Hexagonal NbCoGe from first principles

The starting structure is a calculated one from the Open Quantum Materials Database.

Structure relaxed by PBEsol in a DFT program. Relaxed separately: the hybrid HSE06, the machine-learned potential SevenNet-l3i5 and r2SCAN.

Computing times, on virtual CPUs of a shared AMD EPYC server
Method | k-points | One run
PBEsol | 12×12×7 | 40 s on 1 CPU
r2SCAN | 12×12×7 | 44 s on 1 CPU
HSE06 | 10×10×6 | 51 s on 8 CPUs
HSE12s+SOC | 10×10×6 | 4.6 min on 16 CPUs
SevenNet-l3i5 | n/a | under 1 s on 1 CPU
PBEsol+DMFT (w2dynamics) | 16×16×10 | not given
One run is the wall time to compute the 6-atom cell from scratch, at fixed geometry with those k-points, plus any analysis of its bands, orbitals and charges, which differs between methods. DMFT's k-points and times are for primitive cells, which can have fewer atoms, and one run covers its bands and all the iterations of its loop.

The properties listed below are for a state with no moment on Co. HSE06 tends to make a metal's bands too wide and its moments too large, so a GGA is often nearer to measurement. The density of states is a broadened average over interpolated bands, and can be 20% or more from the value at the Fermi level itself.

data_NbCoGe
_symmetry_space_group_name_H-M 'P63mc'
_symmetry_Int_Tables_number 186
_cell_length_a 4.004
_cell_length_b 4.004
_cell_length_c 6.137
_cell_angle_alpha 90
_cell_angle_beta 90
_cell_angle_gamma 120
loop_
_atom_site_label
_atom_site_fract_x
_atom_site_fract_y
_atom_site_fract_z
Co1 0.3333 0.6667 0.1498
Ge1 0.6667 0.3333 0.2539
Nb1 0 0 0.0004

Property | Method and value
Formation energy (eV/atom) | PBEsol gives −0.510, HSE06 gives −0.320, SevenNet-l3i5 gives −0.416, r2SCAN gives −0.406
Volume per atom (Å³) | PBEsol gives 14.20, HSE06 gives 14.24, SevenNet-l3i5 gives 14.59, r2SCAN gives 14.51
Bulk modulus (GPa) | PBEsol gives 190, HSE06 gives 194, SevenNet-l3i5 gives 180
Density of states at E_F (states/eV per atom) | PBEsol gives 0.27, HSE06 gives 0.22, r2SCAN gives 0.24
Shear modulus (GPa) | PBEsol gives 99, HSE06 gives 105, SevenNet-l3i5 gives 64
Debye temperature from elasticity (K) | PBEsol gives 460, HSE06 gives 474, SevenNet-l3i5 gives 376

It has no band gap in PBEsol, and the states at the Fermi level are mainly Co d and Nb d. It has none in HSE06 or HSE12s+SOC either. Dynamical mean-field theory (PBEsol+DMFT in w2dynamics; U = 7.3 eV and J = 0.88 eV on Co d; U = 3 eV and J = 0.48 eV on Nb d) describes the paramagnet at 600 K. Such results depend on U and J. The paramagnet is a Fermi liquid. It has a mass enhancement of 1.3 and no large unscreened d moment.

At 0 K, PBEsol finds no imaginary vibration in a supercell of 192 atoms.